Relaxed structures: Y8As4PSe3

One point defect at a time was put into Y8As4PSe3: As vacancy (site 2 of 2); As-on-Se antisite. The perfect cell has 32 atoms. Its lattice was held, and the atoms relaxed.

A neutral As vacancy (site 2 of 2) in Y8As4PSe3 (R-3m), 32-atom cell, relaxed in r2SCAN:
{"group": "C2/m", "cell": {"a": 14.166, "b": 8.179, "c": 14.159, "beta": 109.48}, "sites": [["As", "2a", 0, 0, 0], ["As", "2b", 0, 0.5, 0], ["As", "2d", 0, 0.5, 0.5], ["As", "4e", 0.25, 0.25, 0], ["As", "4f", 0.25, 0.25, 0.5], ["P", "4i", 0.2485, 0, 0.7487], ["Se", "4i", 0.2485, 0.5, 0.7473], ["Se", "8j", 0.0003, 0.2492, 0.2511], ["Y", "4i", 0.1265, 0.5, 0.8798], ["Y", "4i", 0.1292, 0, 0.3803], ["Y", "4i", 0.1295, 0, 0.8764], ["Y", "4i", 0.1308, 0.5, 0.3785], ["Y", "8j", 0.1264, 0.2448, 0.6221], ["Y", "8j", 0.1267, 0.2561, 0.1238]]}

A neutral As vacancy (site 2 of 2) in Y8As4PSe3 (R-3m), 32-atom cell, relaxed in PBEsol:
{"group": "C2/m", "cell": {"a": 13.995, "b": 8.08, "c": 13.977, "beta": 109.5}, "sites": [["As", "2a", 0, 0, 0], ["As", "2b", 0, 0.5, 0], ["As", "2d", 0, 0.5, 0.5], ["As", "4e", 0.25, 0.25, 0], ["As", "4f", 0.25, 0.25, 0.5], ["P", "4i", 0.2485, 0, 0.7486], ["Se", "4i", 0.2484, 0.5, 0.7469], ["Se", "8j", 0.0003, 0.2493, 0.2512], ["Y", "4i", 0.1262, 0.5, 0.8789], ["Y", "4i", 0.1286, 0, 0.3793], ["Y", "4i", 0.129, 0, 0.8757], ["Y", "4i", 0.1301, 0.5, 0.3777], ["Y", "8j", 0.1264, 0.245, 0.6229], ["Y", "8j", 0.1267, 0.2556, 0.1244]]}

A neutral As-on-Se antisite in Y8As4PSe3 (R-3m), 32-atom cell, relaxed in r2SCAN:
{"group": "C2/m", "cell": {"a": 14.166, "b": 8.179, "c": 14.159, "beta": 109.48}, "sites": [["As", "2a", 0, 0, 0], ["As", "4i", 0.2491, 0.5, 0.7491], ["As", "4i", 0.2497, 0.5, 0.2487], ["As", "8j", 0.0002, 0.2505, 0.2506], ["P", "2b", 0, 0.5, 0], ["P", "2c", 0, 0, 0.5], ["Se", "2d", 0, 0.5, 0.5], ["Se", "4e", 0.25, 0.25, 0], ["Se", "4f", 0.25, 0.25, 0.5], ["Y", "4i", 0.1201, 0.5, 0.8727], ["Y", "4i", 0.1204, 0, 0.3728], ["Y", "4i", 0.121, 0, 0.8719], ["Y", "4i", 0.1235, 0.5, 0.3686], ["Y", "8j", 0.1219, 0.2518, 0.1249], ["Y", "8j", 0.1241, 0.2435, 0.6278]]}

A neutral As-on-Se antisite in Y8As4PSe3 (R-3m), 32-atom cell, relaxed in PBEsol:
{"group": "C2/m", "cell": {"a": 13.995, "b": 8.08, "c": 13.977, "beta": 109.5}, "sites": [["As", "2d", 0, 0.5, 0.5], ["As", "4i", 0.2492, 0, 0.2493], ["As", "4i", 0.2497, 0, 0.7488], ["As", "8j", 0.0001, 0.2496, 0.7505], ["P", "2b", 0, 0.5, 0], ["P", "2c", 0, 0, 0.5], ["Se", "2a", 0, 0, 0], ["Se", "4e", 0.25, 0.25, 0], ["Se", "4f", 0.25, 0.25, 0.5], ["Y", "4i", 0.1206, 0, 0.3733], ["Y", "4i", 0.1208, 0.5, 0.8735], ["Y", "4i", 0.1217, 0.5, 0.3723], ["Y", "4i", 0.1237, 0, 0.8696], ["Y", "8j", 0.1221, 0.2479, 0.6246], ["Y", "8j", 0.124, 0.256, 0.127]]}
